Relaxed structures: In5Sn2

In In5Sn2, every In atom was replaced by Mg, Al or Ga. Each began in the structure of In5Sn2, and the atoms and the lattice relaxed within its symmetry.

In5Sn2 (C2/m), relaxed in PBEsol (VASP):
{"group": "C2/m", "cell": {"a": 10.787, "b": 4.749, "c": 7.119, "beta": 96.29}, "sites": [["In", "2a", 0, 0, 0], ["In", "4i", 0.1439, 0, 0.4277], ["In", "4i", 0.2145, 0.5, 0.1419], ["Sn", "4i", 0.071, 0.5, 0.7119]]}

In5Sn2 (C2/m), relaxed in GAM (VASP):
{"group": "C2/m", "cell": {"a": 10.875, "b": 4.812, "c": 7.414, "beta": 97.55}, "sites": [["In", "2a", 0, 0, 0], ["In", "4i", 0.1433, 0, 0.4289], ["In", "4i", 0.2144, 0.5, 0.1431], ["Sn", "4i", 0.0711, 0.5, 0.7134]]}

Mg5Sn2 (C2/m), relaxed in GAM (VASP):
{"group": "C2/m", "cell": {"a": 10.18, "b": 4.417, "c": 7.187, "beta": 97.44}, "sites": [["Mg", "2a", 0, 0, 0], ["Mg", "4i", 0.1435, 0, 0.4284], ["Mg", "4i", 0.2136, 0.5, 0.1426], ["Sn", "4i", 0.0739, 0.5, 0.7211]]}

Ga5Sn2 (C2/m), relaxed in r2SCAN (VASP):
{"group": "C2/m", "cell": {"a": 8.851, "b": 5.103, "c": 6.618, "beta": 100.44}, "sites": [["Ga", "2a", 0, 0, 0], ["Ga", "4i", 0.1334, 0, 0.4142], ["Ga", "4i", 0.2368, 0.5, 0.1764], ["Sn", "4i", 0.0765, 0.5, 0.7421]]}

Mg5Sn2 (C2/m), held on the lattice of In5Sn2, relaxed in PBEsol (VASP):
{"group": "C2/m", "cell": {"a": 10.787, "b": 4.753, "c": 7.113, "beta": 96.27}, "sites": [["Mg", "2a", 0, 0, 0], ["Mg", "4i", 0.1399, 0, 0.4323], ["Mg", "4i", 0.2098, 0.5, 0.1413], ["Sn", "4i", 0.0856, 0.5, 0.7191]]}

Mg5Sn2 (C2/m), held on the lattice of In5Sn2, relaxed in GAM (VASP):
{"group": "C2/m", "cell": {"a": 10.875, "b": 4.812, "c": 7.414, "beta": 97.54}, "sites": [["Mg", "2a", 0, 0, 0], ["Mg", "4i", 0.1437, 0, 0.4274], ["Mg", "4i", 0.2146, 0.5, 0.1444], ["Sn", "4i", 0.0735, 0.5, 0.7209]]}
